Relaxed structures: GaSe

In GaSe, one Ga atom in 16 was replaced by C, Si or Cd. All runs used one cell of 32 atoms, in which the atoms and the lattice relaxed.

GaSe (P63/mmc), relaxed in PBE+D3(BJ) (GPAW):
{"group": "P6_3/mmc", "cell": {"a": 3.779, "c": 16.08}, "sites": [["Ga", "4f", "1/3", "2/3", 0.6738], ["Se", "4f", "1/3", "2/3", 0.1001]]}

C substituting for Ga in GaSe (P63/mmc), 1 in 16, spin-polarized, relaxed in r2SCAN+D3(BJ) (VASP):
{"group": "P3m1", "cell": {"a": 7.473, "c": 15.975}, "sites": [["C", "1a", 0, 0, 0.1736], ["Ga", "1a", 0, 0, 0.3031], ["Ga", "1c", "2/3", "1/3", 0.6747], ["Ga", "1c", "2/3", "1/3", 0.8273], ["Ga", "3d", 0.1666, 0.3331, 0.6747], ["Ga", "3d", 0.1666, 0.3332, 0.8266], ["Ga", "3d", 0.5048, 0.0096, 0.325], ["Ga", "3d", 0.5052, 0.0104, 0.1749], ["Se", "1a", 0, 0, 0.6018], ["Se", "1a", 0, 0, 0.8994], ["Se", "1c", "2/3", "1/3", 0.0953], ["Se", "1c", "2/3", "1/3", 0.4042], ["Se", "3d", 0.0005, 0.5002, 0.6018], ["Se", "3d", 0.001, 0.5005, 0.8999], ["Se", "3d", 0.1489, 0.2978, 0.1164], ["Se", "3d", 0.1603, 0.3207, 0.3876]]}

C substituting for Ga in GaSe (P63/mmc), 1 in 16, spin-polarized, relaxed in PBE+D3(BJ) (GPAW):
{"group": "P3m1", "cell": {"a": 7.521, "c": 15.851}, "sites": [["C", "1a", 0, 0, 0.171], ["Ga", "1a", 0, 0, 0.3033], ["Ga", "1c", "2/3", "1/3", 0.6738], ["Ga", "1c", "2/3", "1/3", 0.829], ["Ga", "3d", 0.1666, 0.3332, 0.6735], ["Ga", "3d", 0.1667, 0.3333, 0.828], ["Ga", "3d", 0.5047, 0.0094, 0.3261], ["Ga", "3d", 0.5051, 0.0103, 0.1735], ["Se", "1a", 0, 0, 0.5982], ["Se", "1a", 0, 0, 0.903], ["Se", "1c", "2/3", "1/3", 0.0916], ["Se", "1c", "2/3", "1/3", 0.4076], ["Se", "3d", 0.0005, 0.5002, 0.5983], ["Se", "3d", 0.0015, 0.5007, 0.9039], ["Se", "3d", 0.1468, 0.2936, 0.1135], ["Se", "3d", 0.1597, 0.3195, 0.3908]]}

Si substituting for Ga in GaSe (P63/mmc), 1 in 16, relaxed in r2SCAN+D3(BJ) (VASP):
{"group": "P3m1", "cell": {"a": 7.523, "c": 16.027}, "sites": [["Ga", "1a", 0, 0, 0.3222], ["Ga", "1c", "2/3", "1/3", 0.6746], ["Ga", "1c", "2/3", "1/3", 0.8267], ["Ga", "3d", 0.1666, 0.3332, 0.826], ["Ga", "3d", 0.1668, 0.3337, 0.6742], ["Ga", "3d", 0.5035, 0.0071, 0.3263], ["Ga", "3d", 0.5054, 0.0109, 0.1751], ["Se", "1a", 0, 0, 0.6027], ["Se", "1a", 0, 0, 0.8983], ["Se", "1c", "2/3", "1/3", 0.0973], ["Se", "1c", "2/3", "1/3", 0.4027], ["Se", "3d", 0.0012, 0.5006, 0.8986], ["Se", "3d", 0.1622, 0.3245, 0.1051], ["Se", "3d", 0.1662, 0.3325, 0.3945], ["Se", "3d", 0.5, 0, 0.6022], ["Si", "1a", 0, 0, 0.1697]]}

Si substituting for Ga in GaSe (P63/mmc), 1 in 16, relaxed in PBE+D3(BJ) (GPAW):
{"group": "P3m1", "cell": {"a": 7.572, "c": 15.91}, "sites": [["Ga", "1a", 0, 0, 0.3237], ["Ga", "1c", "2/3", "1/3", 0.6732], ["Ga", "1c", "2/3", "1/3", 0.828], ["Ga", "3d", 0.1665, 0.333, 0.8274], ["Ga", "3d", 0.1667, 0.3333, 0.673], ["Ga", "3d", 0.5034, 0.0068, 0.3279], ["Ga", "3d", 0.5061, 0.0121, 0.1737], ["Se", "1a", 0, 0, 0.5988], ["Se", "1a", 0, 0, 0.9021], ["Se", "1c", "2/3", "1/3", 0.0921], ["Se", "1c", "2/3", "1/3", 0.4064], ["Se", "3d", 0, 0.5, 0.5986], ["Se", "3d", 0.001, 0.5005, 0.9024], ["Se", "3d", 0.1616, 0.3232, 0.1011], ["Se", "3d", 0.1656, 0.3313, 0.3985], ["Si", "1a", 0, 0, 0.1679]]}

Cd substituting for Ga in GaSe (P63/mmc), 1 in 16, spin-polarized, relaxed in r2SCAN+D3(BJ) (VASP):
{"group": "P3m1", "cell": {"a": 7.576, "c": 15.915}, "sites": [["Cd", "1a", 0, 0, 0.1776], ["Ga", "1a", 0, 0, 0.3362], ["Ga", "1c", "2/3", "1/3", 0.6735], ["Ga", "1c", "2/3", "1/3", 0.8265], ["Ga", "3d", 0.005, 0.5025, 0.3247], ["Ga", "3d", 0.0109, 0.5054, 0.1704], ["Ga", "3d", 0.1667, 0.3335, 0.8268], ["Ga", "3d", 0.1669, 0.3338, 0.674], ["Se", "1a", 0, 0, 0.6029], ["Se", "1a", 0, 0, 0.8978], ["Se", "1c", "2/3", "1/3", 0.1077], ["Se", "1c", "2/3", "1/3", 0.3928], ["Se", "3d", 0.0001, 0.5, 0.6023], ["Se", "3d", 0.1698, 0.3397, 0.4018], ["Se", "3d", 0.1726, 0.3453, 0.0972], ["Se", "3d", 0.5002, 0.0005, 0.8979]]}

Cd substituting for Ga in GaSe (P63/mmc), 1 in 16, spin-polarized, relaxed in PBE+D3(BJ) (GPAW):
{"group": "P3m1", "cell": {"a": 7.62, "c": 15.805}, "sites": [["Cd", "1a", 0, 0, 0.1754], ["Ga", "1a", 0, 0, 0.3349], ["Ga", "1c", "2/3", "1/3", 0.6724], ["Ga", "1c", "2/3", "1/3", 0.828], ["Ga", "3d", 0.0057, 0.5028, 0.326], ["Ga", "3d", 0.0108, 0.5054, 0.1694], ["Ga", "3d", 0.1668, 0.3336, 0.8283], ["Ga", "3d", 0.167, 0.3339, 0.673], ["Se", "1a", 0, 0, 0.5997], ["Se", "1a", 0, 0, 0.9015], ["Se", "1c", "2/3", "1/3", 0.1044], ["Se", "1c", "2/3", "1/3", 0.3959], ["Se", "3d", 0.0001, 0.5, 0.5989], ["Se", "3d", 0.1695, 0.339, 0.4049], ["Se", "3d", 0.1719, 0.3439, 0.0939], ["Se", "3d", 0.5003, 0.0005, 0.9017]]}
